Relaxed structures: Fe2CuAl3

A uniaxial stress strained Fe2CuAl3 along [110]. Positive strain is tensile. The atoms and the rest of the lattice relaxed, so that the only stress is the imposed one.

Fe2CuAl3 (P4/mmm), -1.5% uniaxial strain along [110], spin-polarized, relaxed in PBEsol:
{"group": "Cmmm", "cell": {"a": 4.038, "b": 4.093, "c": 8.56}, "sites": [["Al", "2c", 0, 0.5, 0.5], ["Al", "4l", 0, 0.5, 0.1815], ["Cu", "2a", 0, 0, 0], ["Fe", "4k", 0, 0, 0.3333]]}

Fe2CuAl3 (P4/mmm), -1.5% uniaxial strain along [110], spin-polarized, relaxed in r2SCAN:
{"group": "Cmmm", "cell": {"a": 4.046, "b": 4.109, "c": 8.529}, "sites": [["Al", "2c", 0, 0.5, 0.5], ["Al", "4l", 0, 0.5, 0.1826], ["Cu", "2a", 0, 0, 0], ["Fe", "4k", 0, 0, 0.3321]]}

Fe2CuAl3 (P4/mmm), -0.75% uniaxial strain along [110], spin-polarized, relaxed in PBEsol:
{"group": "Cmmm", "cell": {"a": 4.069, "b": 4.099, "c": 8.508}, "sites": [["Al", "2c", 0, 0.5, 0.5], ["Al", "4l", 0, 0.5, 0.1814], ["Cu", "2a", 0, 0, 0], ["Fe", "4k", 0, 0, 0.3326]]}

Fe2CuAl3 (P4/mmm), -0.75% uniaxial strain along [110], spin-polarized, relaxed in r2SCAN:
{"group": "Cmmm", "cell": {"a": 4.077, "b": 4.109, "c": 8.499}, "sites": [["Al", "2c", 0, 0.5, 0.5], ["Al", "4l", 0, 0.5, 0.1826], ["Cu", "2a", 0, 0, 0], ["Fe", "4k", 0, 0, 0.3319]]}

Fe2CuAl3 (P4/mmm), +0.75% uniaxial strain along [110], spin-polarized, relaxed in PBEsol:
{"group": "Cmmm", "cell": {"a": 4.1, "b": 4.131, "c": 8.444}, "sites": [["Al", "2c", 0, 0.5, 0.5], ["Al", "4l", 0, 0.5, 0.1811], ["Cu", "2a", 0, 0, 0], ["Fe", "4k", 0, 0, 0.3321]]}

Fe2CuAl3 (P4/mmm), +0.75% uniaxial strain along [110], spin-polarized, relaxed in r2SCAN (doubtful):
{"group": "Cmmm", "cell": {"a": 4.139, "b": 4.249, "c": 8.458}, "sites": [["Al", "2c", 0, 0.5, 0.5], ["Al", "4l", 0, 0.5, 0.1772], ["Cu", "2a", 0, 0, 0], ["Fe", "4k", 0, 0, 0.3441]]}

Fe2CuAl3 (P4/mmm), +1.5% uniaxial strain along [110], spin-polarized, relaxed in PBEsol:
{"group": "Cmmm", "cell": {"a": 4.1, "b": 4.161, "c": 8.416}, "sites": [["Al", "2c", 0, 0.5, 0.5], ["Al", "4l", 0, 0.5, 0.181], ["Cu", "2a", 0, 0, 0], ["Fe", "4k", 0, 0, 0.332]]}

Fe2CuAl3 (P4/mmm), +1.5% uniaxial strain along [110], spin-polarized, relaxed in r2SCAN (doubtful):
{"group": "Cmmm", "cell": {"a": 4.169, "b": 4.265, "c": 8.386}, "sites": [["Al", "2c", 0, 0.5, 0.5], ["Al", "4l", 0, 0.5, 0.1774], ["Cu", "2a", 0, 0, 0], ["Fe", "4k", 0, 0, 0.3455]]}

Fe2CuAl3 (P4/mmm), +1.5% uniaxial strain along [110], other dimensions held, spin-polarized, relaxed in PBEsol:
{"group": "Cmmm", "cell": {"a": 4.1, "b": 4.161, "c": 8.473}, "sites": [["Al", "2c", 0, 0.5, 0.5], ["Al", "4l", 0, 0.5, 0.1814], ["Cu", "2a", 0, 0, 0], ["Fe", "4k", 0, 0, 0.3321]]}

Fe2CuAl3 (P4/mmm), +1.5% uniaxial strain along [110], other dimensions held, spin-polarized, relaxed in r2SCAN (doubtful):
{"group": "Cmmm", "cell": {"a": 4.108, "b": 4.169, "c": 8.475}, "sites": [["Al", "2c", 0, 0.5, 0.5], ["Al", "4l", 0, 0.5, 0.1769], ["Cu", "2a", 0, 0, 0], ["Fe", "4k", 0, 0, 0.342]]}
